Relaxed structures: KInP2S7

Biaxial strain was applied to KInP2S7 in the (010) plane. Positive strain is tensile. The atoms and the rest of the lattice relaxed, so that the only stress is the imposed one.

KInP2S7 (C2), relaxed in r2SCAN (VASP):
{"group": "C2", "cell": {"a": 8.798, "b": 10.07, "c": 6.461, "beta": 99.85}, "sites": [["In", "2a", 0, 0.5036, 0], ["K", "2b", 0, 0.0536, 0.5], ["P", "4c", 0.2026, 0.841, 0.0854], ["S", "2a", 0, 0.9617, 0], ["S", "4c", 0.1553, 0.679, 0.2478], ["S", "4c", 0.1672, 0.4641, 0.7093], ["S", "4c", 0.2015, 0.3157, 0.172]]}

KInP2S7 (C2), -3% biaxial strain in the (010) plane, relaxed in r2SCAN (VASP):
{"group": "C2", "cell": {"a": 8.528, "b": 10.246, "c": 6.236, "beta": 98.95}, "sites": [["In", "2a", 0, 0.5056, 0], ["K", "2b", 0, 0.0746, 0.5], ["P", "4c", 0.2029, 0.8378, 0.0895], ["S", "2a", 0, 0.9588, 0], ["S", "4c", 0.1512, 0.6791, 0.2575], ["S", "4c", 0.1678, 0.4602, 0.6976], ["S", "4c", 0.197, 0.3127, 0.1764]]}

KInP2S7 (C2), -3% biaxial strain in the (010) plane, relaxed in PBEsol (VASP):
{"group": "C2", "cell": {"a": 8.497, "b": 10.157, "c": 6.131, "beta": 99.75}, "sites": [["In", "2a", 0, 0.5058, 0], ["K", "2b", 0, 0.0681, 0.5], ["P", "4c", 0.2038, 0.8382, 0.0913], ["S", "2a", 0, 0.9615, 0], ["S", "4c", 0.152, 0.6788, 0.2652], ["S", "4c", 0.1644, 0.4624, 0.6905], ["S", "4c", 0.1978, 0.3121, 0.1806]]}

KInP2S7 (C2), -1.5% biaxial strain in the (010) plane, relaxed in r2SCAN (VASP):
{"group": "C2", "cell": {"a": 8.66, "b": 10.159, "c": 6.333, "beta": 98.95}, "sites": [["In", "2a", 0, 0.5038, 0], ["K", "2b", 0, 0.0718, 0.5], ["P", "4c", 0.2022, 0.8387, 0.0875], ["S", "2a", 0, 0.9597, 0], ["S", "4c", 0.152, 0.6782, 0.2525], ["S", "4c", 0.1689, 0.4611, 0.7029], ["S", "4c", 0.1983, 0.3136, 0.1743]]}

KInP2S7 (C2), -1.5% biaxial strain in the (010) plane, relaxed in PBEsol (VASP):
{"group": "C2", "cell": {"a": 8.628, "b": 10.064, "c": 6.226, "beta": 99.75}, "sites": [["In", "2a", 0, 0.5038, 0], ["K", "2b", 0, 0.065, 0.5], ["P", "4c", 0.2031, 0.8392, 0.0895], ["S", "2a", 0, 0.9626, 0], ["S", "4c", 0.1528, 0.6779, 0.2604], ["S", "4c", 0.1655, 0.4636, 0.696], ["S", "4c", 0.1992, 0.3129, 0.1783]]}

KInP2S7 (C2), +1.5% biaxial strain in the (010) plane, relaxed in r2SCAN (VASP):
{"group": "C2", "cell": {"a": 8.924, "b": 10.003, "c": 6.526, "beta": 98.95}, "sites": [["In", "2a", 0, 0.5012, 0], ["K", "2b", 0, 0.0604, 0.5], ["P", "4c", 0.2007, 0.8408, 0.0837], ["S", "2a", 0, 0.9616, 0], ["S", "4c", 0.1525, 0.6774, 0.2437], ["S", "4c", 0.1715, 0.4638, 0.7137], ["S", "4c", 0.2007, 0.3156, 0.1701]]}

KInP2S7 (C2), +1.5% biaxial strain in the (010) plane, relaxed in PBEsol (VASP):
{"group": "C2", "cell": {"a": 8.891, "b": 9.9, "c": 6.416, "beta": 99.75}, "sites": [["In", "2a", 0, 0.5021, 0], ["K", "2b", 0, 0.0482, 0.5], ["P", "4c", 0.2018, 0.8419, 0.0855], ["S", "2a", 0, 0.9648, 0], ["S", "4c", 0.1543, 0.6774, 0.2514], ["S", "4c", 0.1683, 0.4674, 0.7078], ["S", "4c", 0.2014, 0.3151, 0.1739]]}

KInP2S7 (C2), +3% biaxial strain in the (010) plane, relaxed in r2SCAN (VASP):
{"group": "C2", "cell": {"a": 9.056, "b": 9.918, "c": 6.622, "beta": 98.95}, "sites": [["In", "2a", 0, 0.509, 0], ["K", "2b", 0, 0.9688, 0.5], ["P", "4c", 0.2, 0.8505, 0.0813], ["S", "2a", 0, 0.9719, 0], ["S", "4c", 0.1512, 0.6869, 0.2414], ["S", "4c", 0.1727, 0.4743, 0.721], ["S", "4c", 0.2019, 0.3227, 0.1676]]}

KInP2S7 (C2), +3% biaxial strain in the (010) plane, relaxed in PBEsol (VASP):
{"group": "C2", "cell": {"a": 9.022, "b": 9.806, "c": 6.511, "beta": 99.75}, "sites": [["In", "2a", 0, 0.5091, 0], ["K", "2b", 0, 0.967, 0.5], ["P", "4c", 0.2009, 0.8507, 0.0834], ["S", "2a", 0, 0.974, 0], ["S", "4c", 0.1529, 0.6855, 0.2489], ["S", "4c", 0.1697, 0.4769, 0.7148], ["S", "4c", 0.2022, 0.3211, 0.1706]]}

KInP2S7 (C2), +3% biaxial strain in the (010) plane, other dimensions held, relaxed in r2SCAN (VASP):
{"group": "C2", "cell": {"a": 9.056, "b": 10.079, "c": 6.622, "beta": 98.95}, "sites": [["In", "2a", 0, 0.5042, 0], ["K", "2b", 0, 0.0293, 0.5], ["P", "4c", 0.2011, 0.8437, 0.0797], ["S", "2a", 0, 0.9616, 0], ["S", "4c", 0.1553, 0.6802, 0.2365], ["S", "4c", 0.1735, 0.4669, 0.7214], ["S", "4c", 0.2008, 0.3209, 0.1704]]}

KInP2S7 (C2), +3% biaxial strain in the (010) plane, other dimensions held, relaxed in PBEsol (VASP):
{"group": "C2", "cell": {"a": 9.022, "b": 9.975, "c": 6.511, "beta": 99.75}, "sites": [["In", "2a", 0, 0.5052, 0], ["K", "2b", 0, 0.0166, 0.5], ["P", "4c", 0.2022, 0.8448, 0.0816], ["S", "2a", 0, 0.9646, 0], ["S", "4c", 0.1572, 0.6801, 0.244], ["S", "4c", 0.1705, 0.4706, 0.7156], ["S", "4c", 0.2014, 0.3206, 0.1741]]}
